Computed properties of PbHfN2O8 (P-3)

PbHfN2O8 was modelled from SrHfP2O8 (P-3) by replacing P by N, then replacing Sr by Pb.

HSE06: hybrid DFT (VASP), gave the structure
r2SCAN: meta-GGA DFT (VASP), relaxed for itself
RPA@r2SCAN: random-phase approximation (VASP), at the HSE06 geometry

Computing times, on virtual CPUs of a shared Intel Xeon server
Method | k-points | One run
HSE06 (VASP) | 4×4×2 | 6.9 min on 16 CPUs
r2SCAN (VASP) | 7×7×4 | 4.3 min on 1 CPU
rMGGAC (VASP) | 7×7×4 | 1.9 min on 4 CPUs
DD-r2SCANH (VASP) | 4×4×2 | 4.9 min on 16 CPUs
RPA@r2SCAN (VASP) | n/a | 51 min on 16 CPUs
HSE06+BSE (VASP) | 6×6×3 | 14 min on 16 CPUs
One run is the wall time to compute the 12-atom cell from scratch, at fixed geometry with those k-points, plus any analysis of its bands, orbitals and charges, which differs between methods. One run of DD-r2SCANH (VASP) leaves out the run for its permittivity. Semilocal runs correct the energies, forces and stresses of HSE06 (VASP) for a coarse k-mesh, and a single run's time leaves them out. The time of a method with +BSE in its name includes its semilocal bands and screening, but not the run whose gap it borrows. The RPA's time for a cell covers about twenty starts of its program, on the primitive cell and several k-meshes, which count as one run.

A machine-learned potential finds that this structure, once disturbed, distorts and gains at least 20 meV per atom. Spin-orbit coupling is left out of the properties listed below, though the crystal holds Pb. The RPA's numerical error is about 5 meV per atom in a crystal with a clear gap and 15 in one without, or at times three times that, so it doesn't resolve smaller differences. The HSE06 k-mesh is coarse, which can put its gap about 0.05 eV off.

The crystal is trigonal (P-3). Its primitive cell in extended XYZ format, in Å:
12
Lattice="4.6364 0 0 -2.3182 4.0153 0 0 0 7.5807" pbc="T T T"
O 0 2.677 0.71
O 2.318 1.338 6.871
O -0.542 1.506 2.497
O 2.861 2.509 5.084
O 1.285 2.792 2.497
O 1.033 1.223 5.084
O -0.742 3.732 2.497
O 3.061 0.283 5.084
N 0 2.677 2.039
N 2.318 1.338 5.541
Pb 0 0 0
Hf 0 0 3.79

Property | Method and value
Band gap (eV) | HSE06 gives 5.46, r2SCAN gives 4.31
Formation energy (eV/atom) | HSE06 gives −0.975, r2SCAN gives −1.063, RPA@r2SCAN gives −0.928
Volume per atom (Å³) | HSE06 gives 11.76, r2SCAN gives 11.59
Harmonic-mean electron mass (m_e) | HSE06 gives 0.806

In HSE06 the valence edge is mainly O p. TASK in the program GPAW has no result, as it didn't converge within the allowed steps. Excitons were added by the Bethe-Salpeter equation (HSE06+BSE, in VASP), on PBEsol bands moved rigidly to the gap of HSE06. In tests, such excitons' binding energies lay up to 35% above those of published calculations. The ions are held still. In a polar crystal their screening weakens the real binding, at times severalfold if it is well under 1 eV. The equation's k-mesh and limited bands can put its refractive index 5% off, or 10% near the absorption edge. HSE06's gap is often 1 to 3 eV too narrow in a wide-gap crystal, and about 1 eV in a thin film, which puts the excitons too low by as much, and an index up to 15% too high. In HSE06+BSE, the lowest direct exciton's binding energy is 0.88 eV, the lowest bright exciton's energy is 4.72 eV and the mean refractive index at 589 nm is 2.12. The binding energy counts from the smallest direct gap, and that exciton is dark or weak.

At 0 K, the machine-learned potential MACE-MPA-0 finds a vibration that is very soft or unstable.